Relaxed structures: In5AlPSb5

In In5AlPSb5, one In atom in 20 (site 2 of 5) was replaced by Ga or Cd. All runs used one cell of 48 atoms, in which the atoms and the lattice relaxed.

In5AlPSb5 (P1), relaxed in HSE12 (our DFT code):
48
Lattice="-7.7319 2.2468 -8.7425 -9.7991 -6.7335 0.0065 -2.0704 8.9804 8.7482" pbc="T T T"
In -11.441 0 -7.181
Sb -9.795 2.245 -6.959
In -14.741 -2.242 -5.818
P -13.373 0.002 -5.474
In -18.505 0.004 -4.39
In -8.705 2.247 -4.396
Sb -7.104 0.002 -4.041
Sb -7.105 4.492 -4.042
In -12.424 -4.488 -3.045
In -12.425 0.003 -3.046
In -12.426 4.493 -3.046
Sb -10.798 -2.242 -2.514
Sb -10.799 2.248 -2.514
Sb -10.8 6.738 -2.515
In -6.273 0.001 -1.404
In -16.073 2.248 -1.398
In -6.274 4.491 -1.405
Sb -4.665 -2.244 -1.078
Sb -14.465 0.003 -1.072
Sb -4.665 2.246 -1.078
Sb -14.466 4.493 -1.072
Al -9.861 -2.242 0.021
Al -0.061 0.001 0.014
Al -9.861 2.248 0.02
Al -9.862 6.738 0.02
Sb -8.395 -4.487 0.417
Sb -8.396 0.003 0.417
Sb -8.397 4.493 0.417
Sb -8.398 8.983 0.417
In -13.51 0 1.568
In -3.71 2.243 1.561
In -13.51 4.49 1.568
Sb -11.863 -2.245 1.789
Sb -11.864 2.245 1.789
Sb -11.865 6.735 1.789
In -7.01 0.001 2.924
In -7.01 4.491 2.924
In -7.011 8.982 2.924
P -5.642 2.246 3.268
P -15.443 4.493 3.274
P -5.643 6.736 3.268
In -10.774 2.247 4.352
In -10.774 6.737 4.352
Sb -9.173 0.002 4.707
Sb -9.174 4.492 4.707
In -4.694 6.736 5.696
Sb -12.868 2.248 6.234
In -8.342 4.491 7.344

In5AlPSb5 (P1), relaxed in HSE06 (VASP):
48
Lattice="-7.7482 2.2509 -8.7609 -9.8177 -6.7473 0.0043 -2.0739 9.0009 8.767" pbc="T T T"
In -11.464 0 -7.197
Sb -9.815 2.25 -6.973
In -14.77 -2.248 -5.835
P -13.4 0.002 -5.487
In -18.541 0.005 -4.399
In -8.722 2.252 -4.403
Sb -7.118 0.002 -4.052
Sb -7.119 4.502 -4.051
In -12.448 -4.497 -3.055
In -12.449 0.003 -3.054
In -12.45 4.503 -3.054
Sb -10.82 -2.246 -2.518
Sb -10.821 2.253 -2.518
Sb -10.822 6.753 -2.517
In -6.285 0.001 -1.41
In -16.105 2.253 -1.405
In -6.286 4.501 -1.409
Sb -4.673 -2.248 -1.081
Sb -14.493 0.004 -1.076
Sb -4.674 2.251 -1.081
Sb -14.494 4.504 -1.075
Al -9.881 -2.247 0.02
Al -0.062 0.001 0.016
Al -9.882 2.253 0.021
Al -9.883 6.753 0.021
Sb -8.413 -4.497 0.414
Sb -8.415 0.003 0.415
Sb -8.416 4.503 0.415
Sb -8.417 9.003 0.416
In -13.535 0.001 1.569
In -3.716 2.249 1.565
In -13.536 4.501 1.57
Sb -11.885 -2.249 1.793
Sb -11.886 2.251 1.793
Sb -11.887 6.751 1.794
In -7.023 0.001 2.926
In -7.024 4.501 2.927
In -7.025 9.001 2.927
P -5.653 2.251 3.274
P -15.473 4.503 3.279
P -5.654 6.751 3.275
In -10.794 2.254 4.363
In -10.795 6.753 4.363
Sb -9.189 0.004 4.714
Sb -9.19 4.503 4.715
In -4.703 6.752 5.707
Sb -12.893 2.255 6.248
In -8.358 4.502 7.357

Ga substituting for In (site 2 of 5) in In5AlPSb5 (P1), 1 in 20, relaxed in r2SCAN (our DFT code):
48
Lattice="-7.7407 2.2506 -8.7641 -9.803 -6.7462 -0.0003 -2.0619 8.9926 8.7596" pbc="T T T"
In -11.486 -0.036 -7.194
Sb -9.825 2.226 -6.974
Ga -14.745 -2.25 -5.83
P -13.457 -4.365 -5.51
P -13.453 -0.133 -5.505
In -18.476 -0.025 -4.423
In -8.682 2.272 -4.425
Sb -7.002 4.494 -4.136
Sb -7.107 0.004 -4.049
In -12.455 -4.461 -3.085
In -12.434 -0.037 -3.082
In -12.427 4.493 -3.075
Sb -10.778 -2.261 -2.495
Sb -10.801 2.237 -2.549
Sb -10.783 6.738 -2.54
In -6.275 -0.002 -1.405
In -16.075 2.251 -1.413
In -6.27 4.497 -1.449
Sb -4.661 -2.255 -1.09
Sb -14.463 -0.001 -1.086
Sb -4.666 2.251 -1.079
Sb -14.466 4.502 -1.092
Al -9.835 -2.271 0.049
Al -0.058 0.022 0.038
Al -9.883 2.252 0.004
Al -9.855 6.745 0.001
Sb -8.412 0.002 0.417
Sb -8.399 4.494 0.39
Sb -8.409 9.004 0.405
Sb -8.345 -4.503 0.54
In -13.512 0.003 1.565
In -3.71 2.241 1.569
In -13.549 4.532 1.566
Sb -11.863 -2.252 1.786
Sb -11.889 2.273 1.782
Sb -11.851 6.744 1.776
In -7.014 -0.052 2.922
In -7.004 4.497 2.914
In -7.015 9.045 2.914
P -5.654 2.224 3.266
P -5.648 6.772 3.269
In -10.78 2.255 4.347
In -10.769 6.743 4.35
Sb -9.175 0.002 4.711
Sb -9.165 4.495 4.718
In -4.668 6.752 5.694
Sb -12.871 2.283 6.244
In -8.353 4.494 7.376

Ga substituting for In (site 2 of 5) in In5AlPSb5 (P1), 1 in 20, relaxed in PBEsol (our DFT code):
48
Lattice="-7.7195 2.2355 -8.7293 -9.7761 -6.6971 0.0007 -2.0562 8.9258 8.7231" pbc="T T T"
In -11.465 -0.035 -7.162
Sb -9.8 2.209 -6.946
Ga -14.695 -2.233 -5.805
P -13.422 -4.336 -5.486
P -13.418 -0.129 -5.481
In -18.427 -0.024 -4.408
In -8.66 2.256 -4.41
Sb -6.977 4.462 -4.119
Sb -7.079 0.005 -4.034
In -12.424 -4.429 -3.079
In -12.402 -0.035 -3.076
In -12.394 4.461 -3.07
Sb -10.747 -2.244 -2.49
Sb -10.769 2.221 -2.544
Sb -10.751 6.69 -2.536
In -6.267 -0.001 -1.396
In -16.04 2.235 -1.405
In -6.263 4.465 -1.441
Sb -4.642 -2.238 -1.085
Sb -14.417 -0.001 -1.082
Sb -4.646 2.235 -1.075
Sb -14.418 4.471 -1.089
Al -9.809 -2.257 0.046
Al -0.061 0.024 0.035
Al -9.86 2.235 0.002
Al -9.83 6.696 -0.002
Sb -8.388 0.003 0.424
Sb -8.374 4.46 0.396
Sb -8.385 8.94 0.41
Sb -8.321 -4.472 0.548
In -13.485 0.002 1.562
In -3.708 2.224 1.566
In -13.522 4.499 1.562
Sb -11.832 -2.236 1.779
Sb -11.86 2.256 1.775
Sb -11.82 6.695 1.768
In -6.983 -0.053 2.91
In -6.976 4.464 2.902
In -6.985 8.978 2.901
P -5.64 2.207 3.253
P -5.635 6.722 3.256
In -10.753 2.238 4.326
In -10.741 6.693 4.329
Sb -9.141 0.003 4.69
Sb -9.132 4.462 4.698
In -4.658 6.702 5.664
Sb -12.834 2.267 6.214
In -8.339 4.46 7.349

Ga substituting for In (site 2 of 5) in In5AlPSb5 (P1), 1 in 20, relaxed in HSE12 (our DFT code):
48
Lattice="-7.7064 2.24 -8.7248 -9.7735 -6.7094 0.0133 -2.0711 8.9484 8.736" pbc="T T T"
In -11.441 -0.031 -7.152
Sb -9.788 2.218 -6.93
Ga -14.704 -2.236 -5.792
P -13.405 -4.349 -5.476
P -13.403 -0.123 -5.471
In -18.419 -0.018 -4.376
In -8.652 2.26 -4.391
Sb -6.982 4.474 -4.106
Sb -7.078 0.006 -4.026
In -12.415 -4.438 -3.056
In -12.397 -0.033 -3.052
In -12.389 4.472 -3.046
Sb -10.745 -2.247 -2.479
Sb -10.768 2.228 -2.528
Sb -10.752 6.706 -2.52
In -6.25 0 -1.392
In -16.023 2.244 -1.386
In -6.249 4.476 -1.432
Sb -4.639 -2.24 -1.078
Sb -14.416 0.003 -1.061
Sb -4.646 2.241 -1.069
Sb -14.416 4.482 -1.066
Al -0.066 0.02 0.038
Al -9.862 2.242 0.021
Al -9.837 6.713 0.018
Al -9.815 -2.257 0.062
Sb -8.383 0.004 0.418
Sb -8.372 4.472 0.395
Sb -8.382 8.96 0.407
Sb -8.318 -4.479 0.535
In -13.477 0.007 1.58
In -3.702 2.233 1.57
In -13.511 4.512 1.583
Sb -11.833 -2.236 1.804
Sb -11.859 2.264 1.802
Sb -11.822 6.714 1.797
In -7.006 -0.047 2.92
In -6.999 4.476 2.916
In -7.009 8.997 2.914
P -5.641 2.215 3.261
P -5.637 6.736 3.264
In -10.755 2.247 4.356
In -10.744 6.712 4.36
Sb -9.154 0.006 4.709
Sb -9.145 4.476 4.721
In -4.668 6.719 5.684
Sb -12.844 2.273 6.238
In -8.331 4.474 7.366

Ga substituting for In (site 2 of 5) in In5AlPSb5 (P1), 1 in 20, relaxed in HSE06 (VASP):
48
Lattice="-7.722 2.2438 -8.7407 -9.7901 -6.7245 0.0095 -2.0727 8.9706 8.7514" pbc="T T T"
In -11.463 -0.033 -7.17
Sb -9.807 2.222 -6.948
Ga -14.725 -2.24 -5.803
P -13.427 -4.359 -5.487
P -13.426 -0.123 -5.482
In -18.453 -0.019 -4.391
In -8.67 2.264 -4.403
Sb -6.997 4.483 -4.117
Sb -7.094 0.005 -4.035
In -12.435 -4.449 -3.063
In -12.417 -0.033 -3.058
In -12.411 4.483 -3.051
Sb -10.763 -2.252 -2.483
Sb -10.786 2.234 -2.532
Sb -10.77 6.721 -2.523
In -6.264 0 -1.397
In -16.054 2.248 -1.393
In -6.262 4.485 -1.438
Sb -4.652 -2.247 -1.083
Sb -14.444 0.003 -1.068
Sb -4.658 2.245 -1.073
Sb -14.447 4.493 -1.072
Al -0.062 0.021 0.04
Al -9.875 2.248 0.02
Al -9.85 6.729 0.018
Al -9.829 -2.261 0.06
Sb -8.398 0.005 0.42
Sb -8.387 4.484 0.397
Sb -8.397 8.981 0.411
Sb -8.332 -4.488 0.537
In -13.5 0.008 1.578
In -3.709 2.238 1.57
In -13.535 4.523 1.58
Sb -11.853 -2.241 1.8
Sb -11.879 2.27 1.798
Sb -11.843 6.73 1.794
In -7.016 -0.045 2.926
In -7.007 4.487 2.921
In -7.019 9.019 2.921
P -5.648 2.221 3.267
P -5.645 6.753 3.271
In -10.774 2.252 4.358
In -10.763 6.728 4.362
Sb -9.171 0.006 4.713
Sb -9.162 4.486 4.723
In -4.673 6.736 5.696
Sb -12.863 2.28 6.248
In -8.35 4.485 7.374

Cd substituting for In (site 2 of 5) in In5AlPSb5 (P1), 1 in 20, relaxed in r2SCAN (our DFT code):
48
Lattice="-7.786 2.2498 -8.7769 -9.8558 -6.7402 -0.0035 -2.0698 8.9841 8.7673" pbc="T T T"
In -11.521 0.032 -7.192
Sb -9.835 2.258 -6.994
Cd -14.733 -2.243 -5.873
P -13.453 0.039 -5.51
In -18.613 -0.037 -4.406
In -8.76 2.293 -4.401
Sb -7.154 0.012 -4.073
Sb -7.09 4.498 -4.119
In -12.507 -4.512 -3.101
In -12.512 0.025 -3.105
In -12.512 4.496 -3.067
Sb -10.889 -2.238 -2.538
Sb -10.859 2.254 -2.514
Sb -10.865 6.744 -2.522
In -6.357 4.493 -1.457
In -6.319 0 -1.423
In -16.181 2.242 -1.423
Sb -4.696 -2.257 -1.079
Sb -14.549 -0.011 -1.102
Sb -4.693 2.257 -1.097
Sb -14.559 4.502 -1.087
Al -9.914 -2.273 -0.01
Al -0.039 0.029 0.009
Al -9.9 2.239 0.013
Al -9.925 6.746 0.02
Sb -8.444 -0.014 0.412
Sb -8.449 4.498 0.418
Sb -8.449 8.991 0.418
Sb -8.456 -4.487 0.46
In -13.587 -0.01 1.552
In -3.724 2.247 1.557
In -13.594 4.468 1.574
Sb -11.916 -2.247 1.782
Sb -11.914 2.233 1.772
Sb -11.949 6.741 1.776
In -7.018 -0.002 2.922
In -7.038 4.49 2.922
In -7.02 8.987 2.924
P -5.666 2.255 3.271
P -15.523 4.457 3.261
P -5.671 6.727 3.268
In -10.84 2.238 4.358
In -10.85 6.745 4.353
Sb -9.216 -0.012 4.699
Sb -9.22 4.495 4.707
In -4.728 6.735 5.701
Sb -12.934 2.234 6.25
In -8.438 4.493 7.376

Cd substituting for In (site 2 of 5) in In5AlPSb5 (P1), 1 in 20, relaxed in PBEsol (our DFT code):
48
Lattice="-7.7488 2.2363 -8.7236 -9.807 -6.6997 -0.0049 -2.0572 8.9286 8.7113" pbc="T T T"
In -11.469 0.031 -7.148
Sb -9.791 2.243 -6.954
Cd -14.646 -2.231 -5.834
P -13.396 0.026 -5.48
In -18.518 -0.041 -4.384
In -8.715 2.283 -4.378
Sb -7.041 4.47 -4.11
Sb -7.117 0.015 -4.05
In -12.446 -4.484 -3.088
In -12.449 0.023 -3.091
In -12.451 4.469 -3.054
Sb -10.833 -2.226 -2.528
Sb -10.806 2.24 -2.506
Sb -10.81 6.702 -2.514
In -6.331 4.465 -1.45
In -6.289 0 -1.412
In -16.102 2.228 -1.414
Sb -4.671 -2.244 -1.075
Sb -14.476 -0.014 -1.102
Sb -4.668 2.246 -1.094
Sb -14.485 4.476 -1.085
Al -9.864 -2.26 -0.012
Al -0.036 0.03 0.009
Al -9.849 2.223 0.009
Al -9.875 6.706 0.016
Sb -8.401 -0.016 0.417
Sb -8.407 4.47 0.422
Sb -8.406 8.937 0.422
Sb -8.41 -4.459 0.483
In -13.525 -0.012 1.54
In -3.708 2.233 1.547
In -13.529 4.439 1.562
Sb -11.861 -2.234 1.769
Sb -11.859 2.218 1.756
Sb -11.894 6.698 1.761
In -6.978 -0.005 2.906
In -6.996 4.462 2.906
In -6.98 8.933 2.907
P -5.64 2.238 3.248
P -15.453 4.44 3.235
P -5.646 6.687 3.246
In -10.783 2.223 4.325
In -10.791 6.704 4.32
Sb -9.167 -0.014 4.667
Sb -9.17 4.467 4.677
In -4.702 6.694 5.661
Sb -12.868 2.221 6.204
In -8.4 4.465 7.336

Cd substituting for In (site 2 of 5) in In5AlPSb5 (P1), 1 in 20, relaxed in HSE06 (VASP):
48
Lattice="-7.771 2.2467 -8.7577 -9.8414 -6.7272 0.0016 -2.0724 8.9684 8.7531" pbc="T T T"
In -11.502 0.035 -7.175
Sb -9.818 2.256 -6.977
Cd -14.725 -2.237 -5.853
P -13.428 0.046 -5.492
In -18.589 -0.031 -4.389
In -8.749 2.286 -4.388
Sb -7.143 0.012 -4.064
Sb -7.09 4.491 -4.104
In -12.487 -4.505 -3.086
In -12.494 0.027 -3.091
In -12.493 4.489 -3.052
Sb -10.873 -2.233 -2.529
Sb -10.843 2.25 -2.504
Sb -10.849 6.733 -2.512
In -6.343 4.485 -1.452
In -6.309 0 -1.421
In -16.157 2.24 -1.416
Sb -4.688 -2.251 -1.075
Sb -14.527 -0.008 -1.093
Sb -4.684 2.252 -1.092
Sb -14.537 4.495 -1.077
Al -9.901 -2.265 -0.006
Al -0.039 0.026 0.009
Al -9.885 2.236 0.02
Al -9.911 6.735 0.027
Sb -8.426 -0.012 0.415
Sb -8.431 4.491 0.42
Sb -8.432 8.976 0.421
Sb -8.441 -4.478 0.453
In -13.57 -0.008 1.556
In -3.721 2.244 1.556
In -13.578 4.46 1.579
Sb -11.901 -2.241 1.786
Sb -11.899 2.231 1.776
Sb -11.935 6.73 1.78
In -7.009 0.001 2.923
In -7.031 4.483 2.922
In -7.013 8.97 2.925
P -5.659 2.253 3.269
P -15.5 4.445 3.266
P -5.665 6.714 3.265
In -10.829 2.235 4.358
In -10.841 6.734 4.352
Sb -9.206 -0.01 4.695
Sb -9.212 4.489 4.7
In -4.726 6.723 5.696
Sb -12.918 2.229 6.245
In -8.427 4.485 7.361
